Tetragonal SnGePb14 from first principles

This crystal was built from SnGeSi14 (P-4m2; itself made from GeSi7 by substitution) by replacing Si by Pb.

We optimised the atoms and lattice with plane-wave PBE in our DFT code, keeping the symmetry. For comparison we relaxed it with PBEsol (VASP).

Computing times, on virtual CPUs of a shared Intel Xeon (Granite Rapids) server
Method | k-points | One run
PBE (our DFT code) | 3×3×5 | 4.1 min on 1 CPU
PBEsol (VASP) | 3×3×5 | not given
TPSS (VASP) | 3×3×5 | not given
One run is the wall time to compute the 16-atom cell from scratch, at fixed geometry with those k-points, plus any analysis of its bands, orbitals and charges, which differs between methods.

A machine-learned potential finds that this structure, once disturbed, distorts and gains at least 199 meV per atom. The density of states is a broadened average over interpolated bands, and can be 20% or more from the value at the Fermi level itself.

data_SnGePb14
_symmetry_space_group_name_H-M 'P-4m2'
_symmetry_Int_Tables_number 115
_cell_length_a 9.857
_cell_length_b 9.857
_cell_length_c 6.947
_cell_angle_alpha 90
_cell_angle_beta 90
_cell_angle_gamma 90
loop_
_atom_site_label
_atom_site_fract_x
_atom_site_fract_y
_atom_site_fract_z
Pb1 0.2478 0 0.251
Pb2 0 0.5 0.0011
Pb3 0.2542 0.2542 0.5
Pb4 0.2641 0.5 0.2328
Ge1 0.5 0.5 0
Sn1 0 0 0

Formation energy (eV/atom): PBE gives 0.247, PBEsol gives 0.304
Volume per atom (Å³): PBE gives 42.19, PBEsol gives 39.50
Density of states within 0.4 eV of E_F (states/eV per atom): PBE gives 0.37, PBEsol gives 0.32

It has no band gap in PBE, and the states at the Fermi level are mainly Pb p. With 4×4×6 k-points in place of 3×3×5, PBE gives a density of states within 0.4 eV of E_F of 0.34 states/eV per atom. Local-orbital LDA in the program CP2K disagrees on the volume per atom, giving 35.97 Å³. The machine-learned potential SevenNet-l3i5 has no result, as it relaxes the crystal to another structure.

In PBE it is unstable against its elements.